Ga8Te2Se3S3 (Cm)

This crystal was derived from In8Te2Se3S3 (Cm; itself made from InSe by substitution) by replacing In by Ga.

We optimised the atoms and lattice with plane-wave r2SCAN+D3(BJ) in VASP, keeping the symmetry. We then ran the hybrid HSE06@PBE (GPAW) on the result.

Computing times, on virtual CPUs of a shared Intel Xeon server
Method | k-points | One run
r2SCAN+D3(BJ) (VASP) | 7×7×2 | not given
r2SCAN+D3(BJ) (GPAW) | 7×7×2 | 15 min on 8 CPUs
mBJ (VASP) | 7×7×2 | not given
HSE06@PBE (GPAW) | 4×4×1 | 3.2 min on 4 CPUs
One run is the wall time to compute the 16-atom cell from scratch, at fixed geometry with those k-points, plus any analysis of its bands, orbitals and charges, which differs between methods.

Spin-orbit coupling is left out of the properties listed below, though the crystal holds Te. The formation energy's elemental references include the S8 molecule.

data_Ga8Te2Se3S3
_symmetry_space_group_name_H-M 'Cm'
_symmetry_Int_Tables_number 8
_cell_length_a 16.283
_cell_length_b 3.78
_cell_length_c 13.032
_cell_angle_alpha 90
_cell_angle_beta 96.24
_cell_angle_gamma 90
loop_
_atom_site_label
_atom_site_fract_x
_atom_site_fract_y
_atom_site_fract_z
S1 0.9418 0 0.1661
S2 0.4489 0 0.4116
S3 0.9464 0 0.6571
Se1 0.2276 0 0.1941
Se2 0.431 0 0.9107
Se3 0.7225 0 0.9558
Ga1 0.1507 0 0.0246
Ga2 0.0008 0 0.0076
Ga3 0.6571 0 0.2661
Ga4 0.5067 0 0.2524
Ga5 0.1601 0 0.5234
Ga6 0.0103 0 0.5017
Ga7 0.6539 0 0.7808
Ga8 0.5042 0 0.7512
Te1 0.744 0 0.4463
Te2 0.2401 0 0.7084

At 0 K, the machine-learned potential PET-OMat-S+D3(BJ) finds no imaginary vibration in a supercell of 32 atoms.

Band gap (eV): r2SCAN+D3(BJ) gives 1.30, HSE06@PBE gives 1.60
Formation energy (eV/atom): r2SCAN+D3(BJ) gives −0.629
Volume per atom (Å³): r2SCAN+D3(BJ) gives 24.92
Harmonic-mean electron mass (m_e): r2SCAN+D3(BJ) gives 0.273

In r2SCAN+D3(BJ) the gap is direct. Rev-vdW-DF2 in the program VASP disagrees on the band gap, giving 0.69 eV. Local-orbital LDA in the program GPAW disagrees on the harmonic-mean electron mass, giving 0.145 m_e.